Computed properties of MgPbF6 (Fm-3m)

This crystal was built from MgSiF6 (Fm-3m; itself a constructed crystal) by replacing Si by Pb.

How was it computed?
We optimised the atoms and lattice with plane-wave r2SCAN in our DFT code, keeping the symmetry. We then ran the hybrid HSE06 (VASP) on the result. For comparison we relaxed it with PBEsol (our DFT code).

Computing times, on virtual CPUs of a shared AMD EPYC server
Method | k-points | One run
r2SCAN (our DFT code) | 7×7×7 | 17 s on 1 CPU
r2SCAN (VASP) | 7×7×7 | not given
PBEsol (our DFT code) | 7×7×7 | 13 s on 1 CPU
r2SCAN+rVV10+SOC (our DFT code) | 7×7×7 | 48 s on 1 CPU
MS0 (VASP) | 7×7×7 | not given
DD-r2SCANH (VASP) | 4×4×4 | not given
HSE06 (VASP) | 4×4×4 | not given
HSE06+BSE (VASP) | 5×5×5 | not given
One run is the wall time to compute the 8-atom cell from scratch, at fixed geometry with those k-points, plus any analysis of its bands, orbitals and charges, which differs between methods. One run of DD-r2SCANH (VASP) leaves out the run for its permittivity. The time of a method with +BSE in its name includes its semilocal bands and screening, but not the run whose gap it borrows.

A machine-learned potential finds that this structure, once disturbed, distorts and gains at least 12 meV per atom. Spin-orbit coupling is left out of the properties listed below, though the crystal holds Pb.

Where are the atoms?
data_MgPbF6
_symmetry_space_group_name_H-M 'Fm-3m'
_symmetry_Int_Tables_number 225
_cell_length_a 8.078
_cell_length_b 8.078
_cell_length_c 8.078
_cell_angle_alpha 90
_cell_angle_beta 90
_cell_angle_gamma 90
loop_
_atom_site_label
_atom_site_fract_x
_atom_site_fract_y
_atom_site_fract_z
F1 0 0 0.2448
Mg1 0 0 0
Pb1 0 0 0.5

What does the calculation predict?
Property | r2SCAN | HSE06 | PBEsol
Band gap (eV) | 3.78 | 5.22 | 2.90
Formation energy (eV/atom) | −2.736 | n/a | −2.504
Volume per atom (Å³) | 16.47 | n/a | 16.67
Mean static permittivity | 5.4 | n/a | 5.8
Bulk modulus (GPa) | n/a | n/a | 69
Harmonic-mean electron mass (m_e) | 0.654 | n/a | 0.596

In r2SCAN the gap is direct; the valence edge is mainly F p; the conduction edge is mainly Pb s and F p. The hybrid DD-r2SCANH in the program VASP disagrees on the band gap, giving 9.17 eV. Excitons were added by the Bethe-Salpeter equation (HSE06+BSE, in VASP), on PBEsol bands moved rigidly to the gap of HSE06. In tests, such excitons' binding energies lay up to 35% above those of published calculations. The ions are held still. In a polar crystal their screening weakens the real binding, at times severalfold if it is well under 1 eV. The equation's k-mesh and limited bands can put its refractive index 5% off, or 10% near the absorption edge. HSE06's gap is often 1 to 3 eV too narrow in a wide-gap crystal, and about 1 eV in a thin film, which puts the excitons too low by as much, and an index up to 15% too high. In HSE06+BSE, the lowest direct exciton's binding energy is 2.42 eV, the lowest bright exciton's energy is 3.42 eV and the mean refractive index at 589 nm is 1.54. The binding energy counts from the smallest direct gap, and that exciton is dark or weak. The cohesive energies that follow leave out zero-point motion and spin-orbit coupling. Auxiliary-field quantum Monte Carlo (AFQMC, in our DFT code with VASP) gives a cohesive energy of 4.01 ± 0.09 eV/atom at the r2SCAN geometry, while PBEsol gives 4.14, r2SCAN gives 3.93, Hartree-Fock gives 2.70 and the RPA on Hartree-Fock's orbitals gives 3.71.

What has been measured?
A sample of this composition has been made, with a cell that fits R-3 (Homann and Hoppe, 1969).

What is known of its stability?
At 0 K, r2SCAN finds it unstable, with imaginary vibration at the zone centre (down to 58i cm⁻¹).